Relaxed structures: SiO2

In SiO2, one Si atom in 9 was replaced by Na, Nb or Re. All runs used one cell of 27 atoms, in which the atoms and the lattice relaxed.

Na substituting for Si in SiO2 (P3221), 1 in 9, spin-polarized, relaxed in HSE06:
27
Lattice="5.1654 0.0001 5.0803 -2.3373 4.9859 4.8613 -2.3365 -4.9827 4.8597" pbc="T T T"
Na 2.583 -0.086 3.395
O -1.355 -1.136 3.737
Si -1.055 -2.374 4.722
O 0.272 1.925 5.483
O 0.216 -2.017 5.642
O -2.306 -2.644 5.682
O -2.308 2.496 5.679
Si -0.996 2.025 6.514
Si 1.442 -2.116 6.64
O 1.994 -0.643 6.992
O -1.269 0.511 7.067
O -3.259 -1.138 7.629
O 3.696 1.246 7.68
O -0.756 3.072 7.706
O 0.979 -2.87 8.083
Si -2.287 0.006 8.215
Si 2.834 0.003 8.227
O -0.436 -2.856 8.359
O 1.296 3.075 8.741
O -3.151 1.25 8.758
O 1.815 0.511 9.373
O -1.447 -0.632 9.454
Si -0.893 -2.104 9.806
Si 1.544 2.024 9.93
O 0.34 -2.01 10.796
O 0.281 1.92 10.966
Si 1.607 -2.372 11.72

Na substituting for Si in SiO2 (P3221), 1 in 9, spin-polarized, relaxed in PBEsol:
27
Lattice="5.1979 0.0006 5.0807 -2.3354 5.0015 4.8451 -2.3343 -4.997 4.8422" pbc="T T T"
Na 2.588 -0.098 3.41
O -1.328 -1.135 3.696
Si -1.039 -2.369 4.7
O 0.289 1.92 5.47
O 0.238 -2.008 5.623
O -2.299 -2.631 5.663
O -2.302 2.505 5.656
Si -0.99 2.024 6.5
Si 1.469 -2.12 6.626
O 2.024 -0.631 6.956
O -1.254 0.488 7.028
O -3.273 -1.14 7.634
O 3.734 1.254 7.674
O -0.769 3.071 7.705
O 1.013 -2.882 8.076
Si -2.277 0.007 8.195
Si 2.866 0.002 8.208
O -0.431 -2.861 8.329
O -3.151 1.259 8.721
O 1.339 3.074 8.707
O 1.84 0.488 9.37
O -1.433 -0.613 9.453
Si -0.876 -2.1 9.784
Si 1.577 2.022 9.904
O 0.365 -1.995 10.775
O 0.308 1.909 10.948
Si 1.636 -2.365 11.702

Na substituting for Si in SiO2 (P3221), 1 in 9, spin-polarized, relaxed in r2SCAN:
27
Lattice="5.1788 0.0002 5.0526 -2.3354 4.9814 4.8268 -2.3343 -4.9776 4.8247" pbc="T T T"
Na 2.586 -0.084 3.385
O -1.345 -1.136 3.686
Si -1.049 -2.365 4.682
O 0.282 1.918 5.454
O -2.302 -2.625 5.642
O 0.224 -2.012 5.599
O -2.304 2.479 5.636
Si -0.993 2.013 6.476
Si 1.456 -2.11 6.589
O 2.014 -0.63 6.914
O -1.253 0.49 7.017
O -3.261 -1.14 7.601
O 3.715 1.249 7.644
O -0.779 3.063 7.671
O 1.006 -2.857 8.041
Si -2.28 0.005 8.169
Si 2.847 0 8.164
O -0.443 -2.838 8.293
O -3.153 1.253 8.683
O 1.333 3.066 8.669
O 1.818 0.489 9.312
O -1.446 -0.615 9.423
Si -0.885 -2.093 9.75
Si 1.559 2.01 9.859
O 0.354 -2.002 10.73
O 0.292 1.909 10.89
Si 1.622 -2.362 11.651

Nb substituting for Si in SiO2 (P3221), 1 in 9, spin-polarized, relaxed in HSE06:
27
Lattice="5.0164 0.048 5.4023 -2.546 4.66 5.474 -2.5508 -4.5712 5.4036" pbc="T T T"
Nb 2.275 0.077 3.642
O -1.685 -0.945 4.457
O 1.182 1.362 4.526
Si -1.251 -2.224 5.322
O 0.177 -1.915 6.005
O -2.318 2.4 6.114
O -2.345 -2.517 6.477
O 0.189 2.182 6.838
Si 1.348 -2.189 7.082
Si -1.335 2.207 7.372
O 1.662 -0.787 7.811
O -1.657 0.832 8.149
O 3.489 1.06 8.114
O 0.901 -3.287 8.169
O -3.525 -0.996 8.302
O -1.486 3.45 8.398
Si 2.484 0.072 8.895
Si -2.673 0.074 9.152
O 1.443 0.917 9.788
O -3.675 1.137 9.842
O 0.982 3.511 9.853
O -1.821 -0.653 10.315
Si 1.307 2.207 10.742
Si -1.36 -2.025 11.028
O 0.124 -1.835 11.636
O 0.121 1.935 11.8
Si 1.301 -2.182 12.687

Nb substituting for Si in SiO2 (P3221), 1 in 9, spin-polarized, relaxed in PBEsol:
27
Lattice="4.9745 0.0711 5.3619 -2.5278 4.6896 5.4555 -2.5414 -4.5688 5.3546" pbc="T T T"
Nb 2.188 0.098 3.616
O -1.711 -0.923 4.474
O 1.076 1.399 4.463
Si -1.229 -2.235 5.274
O 0.246 -1.951 5.885
O -2.203 2.461 5.995
O -2.256 -2.555 6.494
O 0.259 2.238 6.867
Si 1.347 -2.174 7.055
Si -1.302 2.242 7.322
O 1.553 -0.746 7.788
O -1.655 0.835 8.041
O 0.866 -3.275 8.139
O 3.435 1.071 8.058
O -3.545 -0.988 8.232
O -1.535 3.465 8.375
Si 2.409 0.11 8.858
Si -2.683 0.101 9.063
O 1.366 0.975 9.744
O -3.699 1.177 9.729
O 0.936 3.585 9.809
O -1.82 -0.594 10.251
Si 1.313 2.284 10.694
Si -1.352 -1.988 10.933
O 0.18 -1.841 11.448
O 0.216 2.015 11.857
Si 1.297 -2.174 12.582

Nb substituting for Si in SiO2 (P3221), 1 in 9, spin-polarized, relaxed in r2SCAN:
27
Lattice="4.9225 0.0797 5.3305 -2.5064 4.6827 5.4359 -2.5255 -4.5537 5.3255" pbc="T T T"
Nb 2.123 0.105 3.598
O -1.719 -0.91 4.47
O 1.027 1.422 4.456
Si -1.215 -2.221 5.243
O 0.269 -1.95 5.823
O -2.157 2.422 5.935
O -2.209 -2.544 6.485
O 0.274 2.269 6.864
Si 1.339 -2.171 7.015
Si -1.292 2.237 7.283
O 1.539 -0.745 7.735
O -1.643 0.838 8.002
O 3.392 1.081 8.015
O 0.83 -3.255 8.089
O -3.515 -0.984 8.199
O -1.57 3.459 8.312
Si 2.368 0.122 8.807
Si -2.671 0.115 9.022
O 1.321 0.99 9.671
O -3.681 1.196 9.673
O 0.894 3.589 9.792
O -1.817 -0.564 10.218
Si 1.294 2.279 10.638
Si -1.346 -1.956 10.888
O 0.192 -1.83 11.375
O 0.233 2.005 11.826
Si 1.288 -2.157 12.522

Re substituting for Si in SiO2 (P3221), 1 in 9, spin-polarized, relaxed in HSE06:
27
Lattice="5.1008 -0.0619 5.6748 -2.6126 4.1972 5.6863 -2.562 -4.2273 5.7301" pbc="T T T"
O 1.235 -0.676 2.734
Re 2.606 0.018 3.852
O -1.66 -0.751 4.824
O 1.307 0.651 5.035
Si -1.294 -2.031 5.734
Si 1.176 2.055 5.861
O 0.006 -1.694 6.625
O -2.545 2.029 6.63
O -2.531 -2.38 6.7
O 0.062 1.809 6.993
Si 1.309 -2.227 7.407
Si -1.357 2.068 7.711
O 3.458 0.742 8.376
O 1.681 -1.172 8.564
O -3.569 -0.873 8.585
O -1.593 0.878 8.776
Si 2.526 -0.083 9.395
Si -2.64 -0.03 9.598
O 1.501 0.922 10.142
O -3.62 0.897 10.473
O -1.807 -1.005 10.57
O 1.276 3.523 10.653
Si 1.315 2.012 11.308
O -0.077 1.769 12.068
O 0.03 -1.797 12.271
Si 1.256 -2.165 13.255
O -1.621 0.512 13.734

Re substituting for Si in SiO2 (P3221), 1 in 9, spin-polarized, relaxed in PBEsol:
27
Lattice="5.1019 -0.054 5.6638 -2.619 4.1613 5.6859 -2.5742 -4.1871 5.7239" pbc="T T T"
O 1.218 -0.653 2.722
Re 2.592 0.025 3.837
O -1.676 -0.653 4.901
O 1.246 0.602 5.003
Si -1.287 -1.974 5.754
Si 1.175 2.02 5.84
O -2.467 2.043 6.537
O 0.049 -1.666 6.616
O -2.49 -2.357 6.76
O 0.12 1.764 7.038
Si 1.325 -2.238 7.43
Si -1.335 2.046 7.69
O 3.432 0.684 8.313
O 1.66 -1.226 8.648
O -3.672 -0.87 8.596
O -1.63 0.842 8.731
Si 2.5 -0.068 9.4
Si -2.702 -0.023 9.58
O 1.457 0.984 10.075
O -3.672 0.944 10.434
O -1.872 -0.988 10.572
O 1.26 3.593 10.677
Si 1.323 2.045 11.286
O -0.022 1.764 12.124
O 0.058 -1.788 12.169
Si 1.237 -2.155 13.224
O -1.631 0.426 13.685

Re substituting for Si in SiO2 (P3221), 1 in 9, spin-polarized, relaxed in r2SCAN:
27
Lattice="5.0772 -0.056 5.6488 -2.6098 4.1487 5.6723 -2.565 -4.1783 5.7132" pbc="T T T"
O 1.202 -0.679 2.724
Re 2.581 0.027 3.828
O -1.67 -0.645 4.88
O 1.239 0.619 4.996
Si -1.282 -1.955 5.737
Si 1.159 2.019 5.841
O -2.454 2.004 6.524
O 0.054 -1.661 6.589
O -2.478 -2.323 6.746
O 0.121 1.752 7.043
Si 1.324 -2.233 7.397
Si -1.337 2.017 7.68
O 3.412 0.681 8.276
O 1.663 -1.229 8.613
O -3.666 -0.879 8.594
O -1.631 0.817 8.717
Si 2.49 -0.069 9.364
Si -2.706 -0.028 9.571
O 1.456 0.981 10.038
O -3.665 0.955 10.406
O -1.896 -0.982 10.579
O 1.259 3.567 10.656
Si 1.323 2.027 11.255
O 0.052 -1.782 12.144
O -0.023 1.751 12.081
Si 1.226 -2.148 13.193
O -1.632 0.432 13.645
